Relaxed structures: BaZnSn2

Films of BaZnSn2 with (001) faces were cut to different thicknesses. Each has the bulk's composition, and bare surfaces. Indices refer to the conventional cell of the ordered crystal (Cmcm). The in-plane lattice was held at the bulk's, and all atoms relaxed.

BaZnSn2 (Cmcm), relaxed in r2SCAN:
{"group": "Cmcm", "cell": {"a": 5.061, "b": 19.412, "c": 4.745}, "sites": [["Ba", "4c", 0, 0.1056, 0.75], ["Sn", "4c", 0, 0.2489, 0.25], ["Sn", "4c", 0, 0.4587, 0.75], ["Zn", "4c", 0, 0.3215, 0.75]]}

BaZnSn2 (Cmcm), relaxed in PBEsol:
{"group": "Cmcm", "cell": {"a": 4.934, "b": 19.199, "c": 4.733}, "sites": [["Ba", "4c", 0, 0.1061, 0.75], ["Sn", "4c", 0, 0.2488, 0.25], ["Sn", "4c", 0, 0.4591, 0.75], ["Zn", "4c", 0, 0.3221, 0.75]]}

The (001) surface of BaZnSn2 (Cmcm), 4.7 Å film, relaxed in r2SCAN:
8
Lattice="5.0608 0 0 -2.5304 9.7033 0 0 0 15.3663" pbc="T T F"
Ba 0.001 2.032 6.3
Sn 0 9.19 6.382
Sn 2.531 4.975 6.594
Zn -0.001 6.621 6.889
Zn 2.531 3.082 8.478
Sn 0 4.728 8.772
Sn 2.53 0.513 8.984
Ba 2.53 7.671 9.067

The (001) surface of BaZnSn2 (Cmcm), 4.7 Å film, relaxed in PBEsol:
8
Lattice="4.9345 0 0 -2.4672 9.6014 0 0 0 15.3663" pbc="T T F"
Ba 0.001 2.014 6.343
Sn 0.001 9.104 6.377
Sn 2.467 4.913 6.583
Zn 0 6.544 6.862
Zn 2.468 3.057 8.505
Sn 0 4.689 8.784
Sn 2.467 0.497 8.99
Ba 2.467 7.587 9.023

The (001) surface of BaZnSn2 (Cmcm), 7.1 Å film, relaxed in r2SCAN:
12
Lattice="5.0608 0 0 -2.5304 9.7033 0 0 0 17.7326" pbc="T T F"
Sn 0 9.007 6.308
Ba 0 2.089 6.42
Sn 2.531 4.874 6.408
Zn 0 6.338 6.667
Sn 2.531 0.575 8.866
Zn 2.531 3.366 8.866
Sn 0 4.735 8.866
Ba 2.531 7.599 8.866
Zn 0 6.338 11.066
Ba 0 2.089 11.313
Sn 2.531 4.874 11.324
Sn 0 9.007 11.425

The (001) surface of BaZnSn2 (Cmcm), 7.1 Å film, relaxed in PBEsol:
12
Lattice="4.9345 0 0 -2.4672 9.6014 0 0 0 17.7326" pbc="T T F"
Sn 0 8.917 6.306
Sn 2.468 4.823 6.432
Ba 0 2.065 6.471
Zn 0 6.271 6.661
Sn 2.468 0.565 8.866
Zn 2.468 3.314 8.866
Sn 0 4.698 8.866
Ba 2.468 7.521 8.866
Zn 0 6.271 11.071
Ba 0 2.065 11.261
Sn 2.468 4.823 11.301
Sn 0 8.917 11.427

The (001) surface of BaZnSn2 (Cmcm), 9.5 Å film, relaxed in r2SCAN:
16
Lattice="5.0608 0 0 -2.5304 9.7033 0 0 0 20.0989" pbc="T T F"
Sn 0 9.14 6.278
Ba 0.001 2.1 6.449
Sn 2.531 4.923 6.663
Zn 0.001 6.564 6.806
Sn 2.531 0.711 8.816
Sn 0 4.78 8.83
Zn 2.531 3.36 8.936
Ba 2.531 7.756 8.873
Ba 0.001 1.947 11.226
Zn 0.001 6.343 11.163
Sn 2.531 4.923 11.269
Sn 0.001 8.992 11.283
Zn 2.53 3.139 13.293
Sn 0 4.78 13.436
Ba 2.531 7.604 13.65
Sn 2.531 0.563 13.821

The (001) surface of BaZnSn2 (Cmcm), 9.5 Å film, relaxed in PBEsol:
16
Lattice="4.9345 0 0 -2.4672 9.6014 0 0 0 20.0989" pbc="T T F"
Sn 0 9.013 6.279
Ba 0 2.123 6.482
Sn 2.468 4.885 6.58
Zn 0 6.416 6.729
Sn 2.468 0.684 8.801
Zn 2.468 3.325 8.883
Sn 0 4.768 8.859
Ba 2.468 7.641 8.892
Ba 0.001 1.96 11.207
Sn 2.468 4.834 11.24
Zn 0.001 6.277 11.216
Sn 0.001 8.917 11.298
Zn 2.468 3.185 13.37
Sn 0 4.717 13.519
Ba 2.468 7.478 13.617
Sn 2.468 0.589 13.82
